Relaxed structures: Ta15BiGa8C8

A second Bi atom was put on Ta sites at different distances from the first, in Bi-doped Ta2GaC. All runs used one cell of 32 atoms, in which the atoms and the lattice relaxed.

Ta15BiGa8C8 (P3m1), relaxed in PBEsol:
{"group": "P3m1", "cell": {"a": 6.234, "c": 13.678}, "sites": [["Bi", "1a", 0, 0, 0.6343], ["C", "1b", "1/3", "2/3", 0.0018], ["C", "1b", "1/3", "2/3", 0.4961], ["C", "3d", 0.3305, 0.1653, 0.0019], ["C", "3d", 0.3408, 0.1704, 0.4919], ["Ga", "1a", 0, 0, 0.2481], ["Ga", "1c", "2/3", "1/3", 0.7477], ["Ga", "3d", 0.0084, 0.5042, 0.247], ["Ga", "3d", 0.1917, 0.3835, 0.7596], ["Ta", "1a", 0, 0, 0.907], ["Ta", "1c", "2/3", "1/3", 0.0928], ["Ta", "1c", "2/3", "1/3", 0.3955], ["Ta", "3d", 0.1658, 0.3315, 0.4063], ["Ta", "3d", 0.1658, 0.3317, 0.0897], ["Ta", "3d", 0.5021, 0.0042, 0.9154], ["Ta", "3d", 0.5048, 0.0097, 0.5803]]}

Ta15BiGa8C8 (P3m1), relaxed in r2SCAN:
{"group": "P3m1", "cell": {"a": 6.266, "c": 13.744}, "sites": [["Bi", "1a", 0, 0, 0.6399], ["C", "1b", "1/3", "2/3", 0.0017], ["C", "1b", "1/3", "2/3", 0.4965], ["C", "3d", 0.3305, 0.1652, 0.002], ["C", "3d", 0.3422, 0.1711, 0.491], ["Ga", "1a", 0, 0, 0.248], ["Ga", "1c", "2/3", "1/3", 0.7476], ["Ga", "3d", 0.0107, 0.5053, 0.2468], ["Ga", "3d", 0.1936, 0.3872, 0.7601], ["Ta", "1a", 0, 0, 0.906], ["Ta", "1c", "2/3", "1/3", 0.0937], ["Ta", "1c", "2/3", "1/3", 0.3935], ["Ta", "3d", 0.1656, 0.3313, 0.4062], ["Ta", "3d", 0.1657, 0.3313, 0.0896], ["Ta", "3d", 0.5024, 0.0048, 0.9157], ["Ta", "3d", 0.5058, 0.0117, 0.5796]]}

Ta7BiGa4C4 (Cm), close pair, relaxed in PBEsol:
{"group": "Cm", "cell": {"a": 10.749, "b": 6.208, "c": 14.497, "beta": 93.42}, "sites": [["Bi", "2a", 0.359, 0, 0.6256], ["Bi", "2a", 0.3594, 0.5, 0.6253], ["C", "2a", 0.0267, 0.5, 0.4767], ["C", "2a", 0.0267, 0, 0.4767], ["C", "2a", 0.4872, 0, 0.0084], ["C", "2a", 0.4872, 0.5, 0.0084], ["C", "4b", 0.2361, 0.25, 0.0105], ["C", "4b", 0.2687, 0.25, 0.4689], ["Ga", "2a", 0.1264, 0, 0.7626], ["Ga", "2a", 0.1265, 0.5, 0.7626], ["Ga", "2a", 0.3419, 0.5, 0.2428], ["Ga", "2a", 0.3419, 0, 0.2428], ["Ga", "4b", 0.0839, 0.25, 0.2425], ["Ga", "4b", 0.3852, 0.2504, 0.7868], ["Ta", "2a", 0.1602, 0.5, 0.0948], ["Ta", "2a", 0.1602, 0, 0.0948], ["Ta", "2a", 0.1847, 0.5, 0.3869], ["Ta", "2a", 0.1847, 0, 0.3869], ["Ta", "2a", 0.3114, 0.5, 0.9267], ["Ta", "2a", 0.3114, 0, 0.9267], ["Ta", "4b", 0.0652, 0.25, 0.924], ["Ta", "4b", 0.12, 0.25, 0.5535], ["Ta", "4b", 0.4107, 0.25, 0.0929], ["Ta", "4b", 0.4325, 0.25, 0.3965]]}

Ta7BiGa4C4 (P-6m2), middle pair, relaxed in PBEsol:
{"group": "P-6m2", "cell": {"a": 6.284, "c": 13.833}, "sites": [["Bi", "2g", 0, 0, 0.3826], ["C", "2h", "1/3", "2/3", 0.2449], ["C", "6n", 0.3419, 0.1709, 0.2394], ["Ga", "1a", 0, 0, 0], ["Ga", "1f", "2/3", "1/3", 0.5], ["Ga", "3j", 0.0171, 0.5085, 0], ["Ga", "3k", 0.2027, 0.4054, 0.5], ["Ta", "2i", "2/3", "1/3", 0.1438], ["Ta", "6n", 0.1656, 0.3312, 0.1568], ["Ta", "6n", 0.5057, 0.0114, 0.3264]]}

Ta7BiGa4C4 (P-6m2), middle pair, relaxed in r2SCAN:
{"group": "P-6m2", "cell": {"a": 6.329, "c": 13.88}, "sites": [["Bi", "2g", 0, 0, 0.3854], ["C", "2h", "1/3", "2/3", 0.2452], ["C", "6n", 0.3434, 0.1717, 0.2382], ["Ga", "1a", 0, 0, 0], ["Ga", "1f", "2/3", "1/3", 0.5], ["Ga", "3j", 0.0203, 0.5102, 0], ["Ga", "3k", 0.2039, 0.4079, 0.5], ["Ta", "2i", "2/3", "1/3", 0.1415], ["Ta", "6n", 0.1654, 0.3308, 0.1568], ["Ta", "6n", 0.5066, 0.0133, 0.3253]]}

Ta7BiGa4C4 (P-3m1), far pair, relaxed in PBEsol:
{"group": "P-3m1", "cell": {"a": 6.317, "c": 13.711}, "sites": [["Bi", "2d", "1/3", "2/3", 0.8575], ["C", "1a", 0, 0, 0], ["C", "1b", 0, 0, 0.5], ["C", "3e", 0, 0.5, 0], ["C", "3f", 0, 0.5, 0.5], ["Ga", "2d", "1/3", "2/3", 0.2495], ["Ga", "6i", 0.1393, 0.2786, 0.739], ["Ta", "2d", "1/3", "2/3", 0.5932], ["Ta", "6i", 0.1692, 0.3383, 0.4153], ["Ta", "6i", 0.1701, 0.3402, 0.084]]}

Ta7BiGa4C4 (P-3m1), far pair, relaxed in r2SCAN:
{"group": "P-3m1", "cell": {"a": 6.358, "c": 13.768}, "sites": [["Bi", "2d", "1/3", "2/3", 0.3519], ["C", "1a", 0, 0, 0], ["C", "1b", 0, 0, 0.5], ["C", "3e", 0, 0.5, 0], ["C", "3f", 0, 0.5, 0.5], ["Ga", "2d", "1/3", "2/3", 0.7492], ["Ga", "6i", 0.1374, 0.2748, 0.2385], ["Ta", "2d", "1/3", "2/3", 0.0943], ["Ta", "6i", 0.1695, 0.339, 0.9156], ["Ta", "6i", 0.171, 0.342, 0.5832]]}
